Crystal record: Tl6VNbO8 (Amm2)

This crystal was modelled from Tl6TaNbO8 (Amm2; itself made from Tl3TaS4 by substitution) by replacing Ta by V.

How was it computed?
The geometry is from PBE (VASP, 520 eV cutoff) under symmetry constraints. Values from the machine-learned potential MACE-MPA-0 follow a separate relaxation.

Computing times, on virtual CPUs of a shared server
Method | k-points | One run
PBE (VASP) | 3×5×5 | 5 min on 8 CPUs
MACE-MPA-0 | n/a | under 1 s on 1 CPU
One run is the wall time to compute the 16-atom cell from scratch, at fixed geometry with those k-points, plus any analysis of its bands, orbitals and charges, which differs between methods.

An atom moved by 1.5 Å as the cell relaxed, so its bonds may not be those that it was built with. A machine-learned potential finds that this structure, once disturbed, distorts and gains at least 18 meV per atom. Spin-orbit coupling is left out of the properties listed below, though the crystal holds Tl.

Where are the atoms?
The crystal is orthorhombic (Amm2). Its primitive cell in fractional coordinates:
a, b, c = 11.132, 5.636, 5.636 Å; α, β, γ = 96.97°, 90°, 90°
O 0 0.3903 0.0579
O 0.3624 0.1884 0.1884
O 0 0.0579 0.3903
O 0.1297 0.9567 0.9567
O 0.5 0.6577 0.3008
O 0.8703 0.9567 0.9567
O 0.5 0.3008 0.6577
O 0.6376 0.1884 0.1884
Nb 0.5 0.338 0.338
V 0 0.0945 0.0945
Tl 0 0.649 0.649
Tl 0.2438 0.3246 0.8563
Tl 0.2438 0.8563 0.3246
Tl 0.5 0.86 0.86
Tl 0.7562 0.8563 0.3246
Tl 0.7562 0.3246 0.8563

What does the calculation predict?
Property | Method and value
Band gap (eV) | PBE gives 1.96
Formation energy (eV/atom) | PBE gives −1.558
Volume per atom (Å³) | PBE gives 21.94, MACE-MPA-0 gives 24.90
Harmonic-mean electron mass (m_e) | PBE gives 0.715

In PBE the gap is indirect; the valence edge is mainly O p and Tl s. Local-orbital RPBE in the program SIESTA has no result, as it relaxes the crystal to another structure.

What is known of its stability?
At 0 K, MACE-MPA-0 finds it unstable, with imaginary vibration at the zone centre (down to 41i cm⁻¹).